NbMoSi3C5 (P3m1)

NbMoSi3C5 was built from NbWSi3C5 (P3m1; itself made from SiC by substitution) by replacing W by Mo.

Method
We optimised the atoms and lattice with plane-wave PBEsol in VASP, keeping the symmetry. For comparison we relaxed it with the machine-learned potential SevenNet-l3i5.

Computing times, on virtual CPUs of a shared Intel Xeon server
Method | k-points | One run
PBEsol (VASP) | 12×12×3 | 2.3 min on 1 CPU
r2SCAN (VASP) | 12×12×3 | 2.4 min on 4 CPUs
SevenNet-l3i5 | n/a | 1 s on 1 CPU
One run is the wall time to compute the 10-atom cell from scratch, at fixed geometry with those k-points, plus any analysis of its bands, orbitals and charges, which differs between methods.

A machine-learned potential finds that this structure, once disturbed, distorts and gains at least 121 meV per atom. The formation energy's elemental references include diamond-cubic C. The density of states is a broadened average over interpolated bands, and can be 20% or more from the value at the Fermi level itself.

Properties
Property | Method and value
Formation energy (eV/atom) | PBEsol gives 0.045, SevenNet-l3i5 gives 0.012
Volume per atom (Å³) | PBEsol gives 11.45, SevenNet-l3i5 gives 11.61
Density of states at E_F (states/eV per atom) | PBEsol gives 0.37

It has no band gap in PBEsol, and the states at the Fermi level are mainly Mo d and Nb d.

Stability
At 0 K, SevenNet-l3i5 finds it unstable against strain. In PBEsol it is unstable against its elements.

Structure
data_NbMoSi3C5
_symmetry_space_group_name_H-M 'P3m1'
_symmetry_Int_Tables_number 156
_cell_length_a 3.13
_cell_length_b 3.13
_cell_length_c 13.497
_cell_angle_alpha 90
_cell_angle_beta 90
_cell_angle_gamma 120
loop_
_atom_site_label
_atom_site_fract_x
_atom_site_fract_y
_atom_site_fract_z
C1 0 0 0.0425
C2 0.6667 0.3333 0.6724
C3 0.3333 0.6667 0.8572
C4 0 0 0.4601
C5 0.3333 0.6667 0.2279
Si1 0 0 0.1851
Si2 0.3333 0.6667 0.9988
Si3 0.6667 0.3333 0.8129
Nb1 0.3333 0.6667 0.3875
Mo1 0 0 0.6055